Computed properties of Pt2Cu13 (P-1)

The starting structure is a calculated one from the Alexandria database (agm003285638).

Method
We optimised the atoms and lattice with plane-wave r2SCAN in our DFT code, keeping the symmetry. We then ran the hybrid HSE06 (our DFT code) on the result. For comparison we relaxed it with PBEsol (our DFT code) and the machine-learned potential PET-OMAD-S.

Computing times, on virtual CPUs of a shared AMD EPYC server
Method | k-points | One run
r2SCAN (our DFT code) | 6×6×6 | 2.6 min on 2 CPUs
r2SCAN (VASP) | 6×6×6 | not given
PBEsol (our DFT code) | 6×6×6 | 80 s on 2 CPUs
r2SCAN+SOC (our DFT code) | 6×6×6 | 2.3 min on 12 CPUs
HISS (our DFT code) | 6×6×6 | 2.9 min on 12 CPUs
HSE06 (our DFT code) | 6×6×6 | 2.7 min on 12 CPUs
PET-OMAD-S | n/a | under 1 s on 1 CPU
One run is the wall time to compute the 15-atom cell from scratch, at fixed geometry with those k-points, plus any analysis of its bands, orbitals and charges, which differs between methods.

HSE06 tends to make a metal's bands too wide and its moments too large, so a GGA is often nearer to measurement. The density of states is a broadened average over interpolated bands, and can be 20% or more from the value at the Fermi level itself.

Structure
The crystal is triclinic (P-1). Its primitive cell in extended XYZ format, in Å:
15
Lattice="5.7385 -0.014 0.0504 0.6066 5.7475 0.0215 2.2592 2.1071 5.5038" pbc="T T T"
Cu 0 0 0
Cu 1.739 5.099 2.201
Cu 6.865 2.741 3.374
Cu 1.742 1.543 1.126
Cu 6.862 6.298 4.45
Cu 3.463 6.653 3.321
Cu 5.141 1.187 2.255
Cu 4.607 5.961 5.527
Cu 3.998 1.88 0.048
Cu 3.411 3.098 2.203
Cu 5.193 4.743 3.373
Cu 4.59 2.419 4.422
Cu 4.014 5.421 1.154
Pt 2.868 4.341 4.372
Pt 5.737 3.5 1.203

Properties
Property | r2SCAN | HSE06 | PBEsol | PET-OMAD-S
Formation energy (eV/atom) | −0.072 | n/a | −0.058 | −0.066
Volume per atom (Å³) | 12.05 | n/a | 11.90 | 11.90
Bulk modulus (GPa) | n/a | n/a | 183 | 162
Density of states within 0.4 eV of E_F (states/eV per atom) | 0.32 | 0.25 | 0.33 | n/a
Shear modulus (GPa) | n/a | n/a | 57 | 49
Debye temperature from elasticity (K) | n/a | n/a | 330 | 306

It has no band gap in r2SCAN. It has none in HISS or HSE06 either.

Stability
At 0 K, PBEsol finds no imaginary vibration at the zone centre.